Relaxed structures: LaFeSi2

In LaFeSi2, a fraction x of the La atoms was replaced by Y. Every composition used one cell of 12 atoms with 3 of these sites, and the atoms and the lattice relaxed.

LaFeSi2 (C2/m), relaxed in r2SCAN (our DFT code):
{"group": "C2/m", "cell": {"a": 6.798, "b": 3.926, "c": 5.871, "beta": 112.71}, "sites": [["Fe", "2d", 0, 0.5, 0.5], ["La", "2a", 0, 0, 0], ["Si", "4i", 0.2016, 0, 0.6049]]}

LaFeSi2 (C2/m), relaxed in PBEsol (our DFT code):
{"group": "C2/m", "cell": {"a": 6.773, "b": 3.912, "c": 5.784, "beta": 112.98}, "sites": [["Fe", "2d", 0, 0.5, 0.5], ["La", "2a", 0, 0, 0], ["Si", "4i", 0.2027, 0, 0.6082]]}

LaFeSi2 (C2/m), relaxed in MS0 (VASP):
{"group": "C2/m", "cell": {"a": 6.792, "b": 3.927, "c": 5.825, "beta": 112.93}, "sites": [["Fe", "2d", 0, 0.5, 0.5], ["La", "2a", 0, 0, 0], ["Si", "4i", 0.203, 0, 0.6093]]}

LaFeSi2 (C2/m), relaxed in r2SCAN+rVV10 (our DFT code):
{"group": "C2/m", "cell": {"a": 6.786, "b": 3.918, "c": 5.849, "beta": 112.75}, "sites": [["Fe", "2d", 0, 0.5, 0.5], ["La", "2a", 0, 0, 0], ["Si", "4i", 0.2018, 0, 0.6055]]}

LaFeSi2 (C2/m), relaxed in HSE06 (our DFT code):
{"group": "C2/m", "cell": {"a": 6.755, "b": 3.898, "c": 5.841, "beta": 112.64}, "sites": [["Fe", "2d", 0, 0.5, 0.5], ["La", "2a", 0, 0, 0], ["Si", "4i", 0.2015, 0, 0.6047]]}

La2YFe3Si6 (C2/m), relaxed in PBEsol (our DFT code):
{"group": "C2/m", "cell": {"a": 6.755, "b": 11.693, "c": 5.662, "beta": 113.4}, "sites": [["Fe", "2d", 0, 0.5, 0.5], ["Fe", "4h", 0, 0.1667, 0.5], ["La", "4g", 0, 0.3332, 0], ["Si", "4i", 0.2015, 0, 0.6129], ["Si", "8j", 0.2056, 0.3348, 0.6124], ["Y", "2a", 0, 0, 0]]}

La2YFe3Si6 (C2/m), relaxed in MS0 (VASP):
{"group": "C2/m", "cell": {"a": 6.772, "b": 11.733, "c": 5.71, "beta": 113.28}, "sites": [["Fe", "2d", 0, 0.5, 0.5], ["Fe", "4h", 0, 0.1668, 0.5], ["La", "4g", 0, 0.3337, 0], ["Si", "4i", 0.202, 0, 0.616], ["Si", "8j", 0.2056, 0.3349, 0.6122], ["Y", "2a", 0, 0, 0]]}

La2YFe3Si6 (C2/m), relaxed in r2SCAN+rVV10 (our DFT code):
{"group": "C2/m", "cell": {"a": 6.767, "b": 11.711, "c": 5.721, "beta": 113.18}, "sites": [["Fe", "2d", 0, 0.5, 0.5], ["Fe", "4h", 0, 0.1668, 0.5], ["La", "4g", 0, 0.3333, 0], ["Si", "4i", 0.2004, 0, 0.61], ["Si", "8j", 0.2048, 0.3349, 0.6096], ["Y", "2a", 0, 0, 0]]}

La2YFe3Si6 (C2/m), relaxed in HSE06 (our DFT code):
{"group": "C2/m", "cell": {"a": 6.738, "b": 11.653, "c": 5.714, "beta": 113.04}, "sites": [["Fe", "2d", 0, 0.5, 0.5], ["Fe", "4h", 0, 0.1667, 0.5], ["La", "4g", 0, 0.3341, 0], ["Si", "4i", 0.2004, 0, 0.6132], ["Si", "8j", 0.2042, 0.335, 0.6073], ["Y", "2a", 0, 0, 0]]}

LaY2Fe3Si6 (C2/m), relaxed in PBEsol (our DFT code):
{"group": "C2/m", "cell": {"a": 6.733, "b": 11.643, "c": 5.532, "beta": 113.87}, "sites": [["Fe", "2d", 0, 0.5, 0.5], ["Fe", "4h", 0, 0.1666, 0.5], ["La", "2a", 0, 0, 0], ["Si", "4i", 0.2091, 0, 0.6177], ["Si", "8j", 0.2042, 0.3319, 0.6169], ["Y", "4g", 0, 0.3333, 0]]}

LaY2Fe3Si6 (C2/m), relaxed in HSE06 (our DFT code):
{"group": "C2/m", "cell": {"a": 6.708, "b": 11.603, "c": 5.587, "beta": 113.52}, "sites": [["Fe", "2d", 0, 0.5, 0.5], ["Fe", "4h", 0, 0.1668, 0.5], ["La", "2a", 0, 0, 0], ["Si", "4i", 0.2074, 0, 0.612], ["Si", "8j", 0.2032, 0.3317, 0.6149], ["Y", "4g", 0, 0.3323, 0]]}

YFeSi2 (C2/m), relaxed in r2SCAN (our DFT code):
{"group": "C2/m", "cell": {"a": 6.722, "b": 3.873, "c": 5.46, "beta": 114.14}, "sites": [["Fe", "2d", 0, 0.5, 0.5], ["Si", "4i", 0.2061, 0, 0.618], ["Y", "2a", 0, 0, 0]]}

YFeSi2 (C2/m), relaxed in PBEsol (our DFT code):
{"group": "C2/m", "cell": {"a": 6.702, "b": 3.864, "c": 5.393, "beta": 114.41}, "sites": [["Fe", "2d", 0, 0.5, 0.5], ["Si", "4i", 0.2073, 0, 0.6217], ["Y", "2a", 0, 0, 0]]}

YFeSi2 (C2/m), relaxed in r2SCAN+rVV10 (our DFT code):
{"group": "C2/m", "cell": {"a": 6.713, "b": 3.868, "c": 5.44, "beta": 114.2}, "sites": [["Fe", "2d", 0, 0.5, 0.5], ["Si", "4i", 0.2063, 0, 0.6186], ["Y", "2a", 0, 0, 0]]}

YFeSi2 (C2/m), relaxed in HSE06 (our DFT code):
{"group": "C2/m", "cell": {"a": 6.679, "b": 3.847, "c": 5.447, "beta": 114.02}, "sites": [["Fe", "2d", 0, 0.5, 0.5], ["Si", "4i", 0.2062, 0, 0.6183], ["Y", "2a", 0, 0, 0]]}
